Relaxed structures: HfZrN2

In HfZrN2, one Hf atom in 8 was replaced by Na, Nb or W. All runs used one cell of 32 atoms, in which the atoms and the lattice relaxed.

Na substituting for Hf in HfZrN2 (Pmmn), 1 in 8, relaxed in r2SCAN:
{"group": "Fmm2", "cell": {"a": 10.937, "b": 12.669, "c": 10.957}, "sites": [["Hf", "4a", 0, 0, 0.1472], ["Hf", "8c", 0, 0.2492, 0.6434], ["Hf", "16e", 0.2478, 0.1228, 0.7287], ["N", "8d", 0.1234, 0, 0.3125], ["N", "8d", 0.1298, 0, 0.8178], ["N", "16e", 0.1242, 0.1254, 0.0654], ["N", "16e", 0.1248, 0.2481, 0.8072], ["N", "16e", 0.1277, 0.1318, 0.562], ["Na", "4a", 0, 0, 0.6456], ["Zr", "8b", 0.25, 0.25, 0.4766], ["Zr", "8c", 0, 0.1215, 0.8959], ["Zr", "8c", 0, 0.1273, 0.3975], ["Zr", "8d", 0.2463, 0, 0.4832]]}

Na substituting for Hf in HfZrN2 (Pmmn), 1 in 8, relaxed in PBEsol:
{"group": "Fmm2", "cell": {"a": 10.854, "b": 12.591, "c": 10.893}, "sites": [["Hf", "4a", 0, 0, 0.103], ["Hf", "8c", 0, 0.249, 0.6063], ["Hf", "16e", 0.2477, 0.1233, 0.5213], ["N", "8d", 0.1237, 0, 0.9377], ["N", "8d", 0.1298, 0, 0.4321], ["N", "16e", 0.1244, 0.1252, 0.1851], ["N", "16e", 0.1247, 0.2486, 0.4418], ["N", "16e", 0.1277, 0.1312, 0.6883], ["Na", "4a", 0, 0, 0.6042], ["Zr", "8b", 0.25, 0.25, 0.2732], ["Zr", "8c", 0, 0.1218, 0.3545], ["Zr", "8c", 0, 0.1269, 0.8525], ["Zr", "8d", 0.2461, 0, 0.7673]]}

Nb substituting for Hf in HfZrN2 (Pmmn), 1 in 8, relaxed in r2SCAN:
{"group": "Fmm2", "cell": {"a": 10.915, "b": 12.623, "c": 10.936}, "sites": [["Hf", "4a", 0, 0, 0.1047], ["Hf", "8c", 0, 0.2489, 0.6035], ["Hf", "16e", 0.2494, 0.125, 0.0207], ["N", "8d", 0.1253, 0, 0.9401], ["N", "8d", 0.1253, 0, 0.4418], ["N", "16e", 0.1242, 0.1241, 0.6839], ["N", "16e", 0.1244, 0.1253, 0.1848], ["N", "16e", 0.1255, 0.2499, 0.4404], ["Nb", "4a", 0, 0, 0.6044], ["Zr", "8b", 0.25, 0.25, 0.2709], ["Zr", "8c", 0, 0.1238, 0.8529], ["Zr", "8c", 0, 0.1245, 0.3559], ["Zr", "8d", 0.2495, 0, 0.2707]]}

Nb substituting for Hf in HfZrN2 (Pmmn), 1 in 8, relaxed in PBEsol:
{"group": "Fmm2", "cell": {"a": 10.829, "b": 12.546, "c": 10.867}, "sites": [["Hf", "4a", 0, 0, 0.7705], ["Hf", "8c", 0, 0.2491, 0.2714], ["Hf", "16e", 0.2495, 0.125, 0.8541], ["N", "8d", 0.1248, 0, 0.4333], ["N", "8d", 0.1253, 0, 0.9354], ["N", "16e", 0.1239, 0.1237, 0.1908], ["N", "16e", 0.1245, 0.1253, 0.6897], ["N", "16e", 0.1254, 0.25, 0.4352], ["Nb", "4a", 0, 0, 0.2707], ["Zr", "8b", 0.25, 0.25, 0.1044], ["Zr", "8c", 0, 0.124, 0.0218], ["Zr", "8c", 0, 0.1246, 0.5192], ["Zr", "8d", 0.2495, 0, 0.6043]]}

W substituting for Hf in HfZrN2 (Pmmn), 1 in 8, relaxed in r2SCAN:
{"group": "Fmm2", "cell": {"a": 10.938, "b": 12.579, "c": 10.897}, "sites": [["Hf", "4a", 0, 0, 0.105], ["Hf", "8c", 0, 0.2478, 0.6029], ["Hf", "16e", 0.2482, 0.1251, 0.0207], ["N", "8d", 0.1243, 0, 0.4455], ["N", "8d", 0.1252, 0, 0.9394], ["N", "16e", 0.1234, 0.1214, 0.6823], ["N", "16e", 0.1241, 0.126, 0.1852], ["N", "16e", 0.1254, 0.2498, 0.4401], ["W", "4a", 0, 0, 0.6041], ["Zr", "8b", 0.25, 0.25, 0.2709], ["Zr", "8c", 0, 0.1229, 0.8518], ["Zr", "8c", 0, 0.1244, 0.3573], ["Zr", "8d", 0.2484, 0, 0.271]]}

W substituting for Hf in HfZrN2 (Pmmn), 1 in 8, relaxed in PBEsol:
{"group": "Fmm2", "cell": {"a": 10.849, "b": 12.505, "c": 10.83}, "sites": [["Hf", "4a", 0, 0, 0.1047], ["Hf", "8c", 0, 0.2481, 0.603], ["Hf", "16e", 0.2484, 0.1252, 0.0208], ["N", "8d", 0.1236, 0, 0.4453], ["N", "8d", 0.1254, 0, 0.939], ["N", "16e", 0.123, 0.1211, 0.6827], ["N", "16e", 0.1242, 0.1258, 0.1857], ["N", "16e", 0.1254, 0.2499, 0.4395], ["W", "4a", 0, 0, 0.6041], ["Zr", "8b", 0.25, 0.25, 0.2705], ["Zr", "8c", 0, 0.1232, 0.8522], ["Zr", "8c", 0, 0.1247, 0.3569], ["Zr", "8d", 0.2485, 0, 0.2711]]}
